Monoclinic PbZn5S3Se3 from first principles

This crystal was modelled from PbCd5S3Se3 (Cm; itself made from CdSe by substitution) by replacing Cd by Zn.

Method
We optimised the atoms and lattice with plane-wave r2SCAN in VASP, keeping the symmetry. We then ran the hybrid r2SCAN0 (VASP) on the result. For comparison we relaxed it with PBEsol (Quantum ESPRESSO).

Computing times, on virtual CPUs of a shared Intel Xeon server
Method | k-points | One run
r2SCAN (VASP) | 7×7×3 | not given
PBEsol (Quantum ESPRESSO) | 7×7×3 | 2.6 min on 12 CPUs
LAK (VASP) | 7×7×3 | not given
r2SCAN0 (VASP) | 4×4×2 | not given
One run is the wall time to compute the 12-atom cell from scratch, at fixed geometry with those k-points, plus any analysis of its bands, orbitals and charges, which differs between methods.

Spin-orbit coupling is left out of the properties listed below, though the crystal holds Pb. The formation energy's elemental references include the S8 molecule.

Properties
Property | r2SCAN | r2SCAN0 | PBEsol
Band gap (eV) | 1.39 | 2.79 | 0.88
Formation energy (eV/atom) | −0.773 | n/a | −0.611
Volume per atom (Å³) | 23.28 | n/a | 22.74
Harmonic-mean electron mass (m_e) | 0.233 | n/a | n/a
Harmonic-mean hole mass (m_e) | 0.67 | n/a | n/a

In r2SCAN the gap is indirect; the valence edge is mainly S p and Se p.

Stability
At 0 K, the machine-learned potential PET-MAD-S 1.6+D3(BJ) finds it unstable against strain.

Structure
The crystal is monoclinic (Cm). Its primitive cell in POSCAR format:
PbZn5S3Se3
1.0
0 -3.9773 0
7.3264 1.9886 -0.0364
-2.0078 0 9.5982
S Se Zn Pb
3 3 5 1
Direct
0.8188 0.6376 0.7818
0.5353 0.0706 0.204
0.9057 0.8113 0.4297
0.2456 0.4912 0.094
0.1851 0.3703 0.4814
0.567 0.1339 0.7485
0.714 0.4281 0.9323
0.4018 0.8036 0.2945
0.1202 0.2403 0.2327
0.0507 0.1015 0.5951
0.7789 0.5578 0.5408
0.4286 0.8572 0.9136